MgMn4SeTe4 (R3m)

This crystal was built from MgCd4SeTe4 (R3m; itself made from CdTe by substitution) by replacing Cd by Mn.

How was it computed?
r2SCAN: meta-GGA DFT (VASP), gave the structure
G0W0@r2SCAN: many-body GW (VASP), at the r2SCAN geometry

Computing times, on virtual CPUs of a shared Intel Xeon server
Method | k-points | One run
r2SCAN (VASP) | 6×6×6 | 9 min on 16 CPUs
HLE17 (VASP) | 6×6×6 | 40 min on 8 CPUs
HSE06 (VASP) | 4×4×4 | 55 min on 16 CPUs
G0W0@r2SCAN (VASP) | 3×3×3 | 40 min on 16 CPUs
One run is the wall time to compute the 10-atom cell from scratch, at fixed geometry with those k-points, plus any analysis of its bands, orbitals and charges, which differs between methods.

The G0W0@r2SCAN gap is rough, as its basis and k-mesh aren't fully converged. Spin-orbit coupling is left out of the properties listed below, though the crystal holds Te. The formation energy's elemental references include antiferromagnetic fcc Mn. The spins were started parallel, and another order may lie lower.

Where are the atoms?
The crystal is trigonal (R3m). Its primitive cell in JSON:
{"lattice_angstrom": [[-4.4569, 0.0, 0.0], [2.2285, -3.8598, 0.0], [2.2285, 1.2866, 18.1802]], "species": ["Mg", "Se", "Mn", "Mn", "Mn", "Mn", "Te", "Te", "Te", "Te"], "fractional": [[0.1963, 0.5982, 0.7945], [0.7011, 0.8506, 0.5517], [0.0009, 0.0005, 0.0014], [0.804, 0.402, 0.206], [0.6074, 0.8037, 0.411], [0.3916, 0.1958, 0.5874], [0.1019, 0.051, 0.1529], [0.9051, 0.4526, 0.3577], [0.4927, 0.2463, 0.739], [0.299, 0.6495, 0.9485]]}

What does the calculation predict?
Property | r2SCAN | G0W0@r2SCAN
Band gap (eV) | 0.75 | 1.56
Formation energy (eV/atom) | −0.710 | n/a
Spin moment per atom (μB) | 2.00 | n/a
Volume per atom (Å³) | 31.28 | n/a

In r2SCAN the valence edge is mainly Te p and Mn d; the conduction edge is mainly Mn d. PBEsol in the program VASP disagrees on the formation energy, giving −0.101 eV/atom. The machine-learned potential PET-OMat-S+D3(BJ) disagrees on the formation energy, giving −0.241 eV/atom.

What is known of its stability?
At 0 K, the machine-learned potential PET-OMat-S+D3(BJ) finds no imaginary vibration in a supercell of 40 atoms.